Computed properties of TaRuAl (Amm2)

TaRuAl was built from TiRuAl (Amm2; itself made from TiCuAl by substitution) by replacing Ti by Ta.

We optimised the atoms and lattice with plane-wave r2SCAN in VASP, keeping the symmetry. For comparison we relaxed it with PBEsol (VASP) and the machine-learned potential PET-MAD-S 1.6.

Computing times, on virtual CPUs of a shared Intel Xeon server
Method | k-points | One run
r2SCAN (VASP) | 4×8×8 | not given
r2SCAN (GPAW) | 4×8×8 | 7.1 min on 8 CPUs
PBEsol (VASP) | 4×8×8 | not given
SCAN (VASP) | 4×8×8 | not given
PET-MAD-S 1.6 | n/a | under 1 s on 1 CPU
One run is the wall time to compute the 12-atom cell from scratch, at fixed geometry with those k-points, plus any analysis of its bands, orbitals and charges, which differs between methods.

The density of states is a broadened average over interpolated bands, and can be 20% or more from the value at the Fermi level itself.

Orthorhombic, Amm2 (No. 38), with a = 8.057 Å, b = 5.211 Å, c = 8.793 Å
Al 4c (0.252, 0, 0.006), 4d (0, 0.242, 0.415)
Ta 4c (0.211, 0, 0.664), 4c (0.317, 0, 0.332)
Ru 2a (0, 0, 0.171), 4e (1/2, 0.253, 0.083), 2b (1/2, 0, 0.831)

Property | Method and value
Formation energy (eV/atom) | r2SCAN gives −0.394, PBEsol gives −0.330, PET-MAD-S 1.6 gives −0.402
Volume per atom (Å³) | r2SCAN gives 15.38, PBEsol gives 15.20, PET-MAD-S 1.6 gives 15.29
Bulk modulus (GPa) | PET-MAD-S 1.6 gives 196
Density of states within 0.4 eV of E_F (states/eV per atom) | r2SCAN gives 0.78, PBEsol gives 0.83

It has no band gap in r2SCAN, and the states at the Fermi level are mainly Ru d and Ta d.

At 0 K, PET-MAD-S 1.6 finds no imaginary vibration in a supercell of 48 atoms.